Relaxed structures: WMo

In WMo, a fraction x of the Mo atoms was replaced by Nb. Every composition used one cell of 8 atoms with 4 of these sites, and the atoms and the lattice relaxed.

WMo (P21/m), relaxed in r2SCAN+SOC:
{"group": "P2_1/m", "cell": {"a": 2.739, "b": 4.467, "c": 5.241, "beta": 100.01}, "sites": [["Mo", "2e", 0.377, 0.75, 0.1252], ["W", "2e", 0.1277, 0.25, 0.3751]]}

WMo (P21/m), relaxed in HSE06:
{"group": "P2_1/m", "cell": {"a": 2.729, "b": 4.453, "c": 5.22, "beta": 100.0}, "sites": [["Mo", "2e", 0.3774, 0.75, 0.1253], ["W", "2e", 0.1284, 0.25, 0.3747]]}

W4NbMo3 (Cm), relaxed in PBEsol:
{"group": "Cm", "cell": {"a": 5.456, "b": 8.929, "c": 5.484, "beta": 109.47}, "sites": [["Mo", "2a", 0.2488, 0, 0.1252], ["Mo", "4b", 0.0005, 0.2491, 0.8742], ["Nb", "2a", 0.2482, 0.5, 0.1242], ["W", "2a", 0.2506, 0, 0.6246], ["W", "2a", 0.2512, 0.5, 0.6246], ["W", "4b", 0.0001, 0.2513, 0.3765]]}

W4NbMo3 (Cm), relaxed in HSE06:
{"group": "Cm", "cell": {"a": 5.477, "b": 8.952, "c": 5.486, "beta": 109.45}, "sites": [["Mo", "2a", 0.2485, 0, 0.1252], ["Mo", "4b", 0.0004, 0.2488, 0.8743], ["Nb", "2a", 0.2478, 0.5, 0.1241], ["W", "2a", 0.2509, 0, 0.6246], ["W", "2a", 0.2517, 0.5, 0.6247], ["W", "4b", 0.0002, 0.2517, 0.3765]]}

W2NbMo (P-1), relaxed in PBEsol:
{"group": "P-1", "cell": {"a": 5.256, "b": 5.262, "c": 5.505, "alpha": 100.02, "beta": 100.06, "gamma": 117.12}, "sites": [["Mo", "2i", 0.4994, 0.2516, 0.8742], ["Nb", "2i", 0.0024, 0.7496, 0.8747], ["W", "2i", 0.0014, 0.2484, 0.6232], ["W", "2i", 0.4984, 0.751, 0.6233]]}

W2NbMo (P-1), relaxed in r2SCAN+SOC:
{"group": "P-1", "cell": {"a": 5.289, "b": 5.295, "c": 5.541, "alpha": 99.95, "beta": 100.04, "gamma": 117.2}, "sites": [["Mo", "2i", 0.4992, 0.2519, 0.874], ["Nb", "2i", 0.0029, 0.7495, 0.8747], ["W", "2i", 0.0016, 0.2481, 0.6228], ["W", "2i", 0.4981, 0.7511, 0.6228]]}

W2NbMo (P-1), relaxed in HSE06:
{"group": "P-1", "cell": {"a": 5.273, "b": 5.279, "c": 5.529, "alpha": 99.97, "beta": 100.06, "gamma": 117.26}, "sites": [["Mo", "2i", 0.499, 0.252, 0.8741], ["Nb", "2i", 0.0031, 0.749, 0.8747], ["W", "2i", 0.0019, 0.2478, 0.6231], ["W", "2i", 0.498, 0.7516, 0.6233]]}

W4Nb3Mo (Cm), relaxed in PBEsol:
{"group": "Cm", "cell": {"a": 5.517, "b": 9.011, "c": 5.533, "beta": 109.48}, "sites": [["Mo", "2a", 0.2495, 0.5, 0.8734], ["Nb", "2a", 0.2497, 0, 0.8734], ["Nb", "4b", 0.499, 0.2517, 0.1254], ["W", "2a", 0.2518, 0.5, 0.3781], ["W", "2a", 0.2518, 0, 0.3785], ["W", "4b", 0.4996, 0.2484, 0.6229]]}

W4Nb3Mo (Cm), relaxed in HSE06:
{"group": "Cm", "cell": {"a": 5.517, "b": 9.066, "c": 5.539, "beta": 109.29}, "sites": [["Mo", "2a", 0.2492, 0.5, 0.8735], ["Nb", "2a", 0.2495, 0, 0.8736], ["Nb", "4b", 0.4988, 0.2523, 0.1253], ["W", "2a", 0.2521, 0.5, 0.378], ["W", "2a", 0.2523, 0, 0.3788], ["W", "4b", 0.4997, 0.2479, 0.6227]]}

WNb (P21/m), relaxed in r2SCAN+SOC:
{"group": "P2_1/m", "cell": {"a": 2.784, "b": 4.551, "c": 5.377, "beta": 99.93}, "sites": [["Nb", "2e", 0.3765, 0.75, 0.1271], ["W", "2e", 0.1255, 0.25, 0.3797]]}
